Computed properties of Ge7C3 (Imm2)

This crystal was built from Ge7Si3 (Imm2; itself made from Ge by substitution) by replacing Si by C.

How was it computed?
The geometry is from PBEsol (GPAW, 550 eV cutoff) under symmetry constraints. Values from the machine-learned potential SevenNet-l3i5 follow a separate relaxation.

Computing times, on virtual CPUs of a shared server
Method | k-points | One run
PBEsol (GPAW) | 8×8×8 | 3.7 min on 8 CPUs
r2SCAN (VASP) | 8×8×8 | not given
SevenNet-l3i5 | n/a | under 1 s on 1 CPU
One run is the wall time to compute the 10-atom cell from scratch, at fixed geometry with those k-points, plus any analysis of its bands, orbitals and charges, which differs between methods.

The density of states is a broadened average over interpolated bands, and can be 20% or more from the value at the Fermi level itself. The orbitals' densities at the program's own Fermi level add up to more than the PBEsol density of states. Two such values in three are over 10% too low, and some by half. The formation energy's elemental references include diamond-cubic C.

Where are the atoms?
Orthorhombic, Imm2 (No. 44), with a = 3.515 Å, b = 17.870 Å, c = 5.041 Å
C 4d (0, 0.2102, 0.025), 2b (0, 1/2, 0.210)
Ge 4d (0, 0.2904, 0.304), 4d (0, 0.4025, 0.021), 4d (0, 0.1106, 0.208), 2a (0, 0, 0.924)

What does the calculation predict?
Formation energy (eV/atom): PBEsol gives 0.453, SevenNet-l3i5 gives 0.379
Volume per atom (Å³): PBEsol gives 15.83, SevenNet-l3i5 gives 16.20
Bulk modulus (GPa): SevenNet-l3i5 gives 85
Density of states at E_F (states/eV per atom): PBEsol gives 0.06

It has no band gap in PBEsol.

What is known of its stability?
At 0 K, SevenNet-l3i5 finds no imaginary vibration in a supercell of 80 atoms. In PBEsol it is unstable against its elements.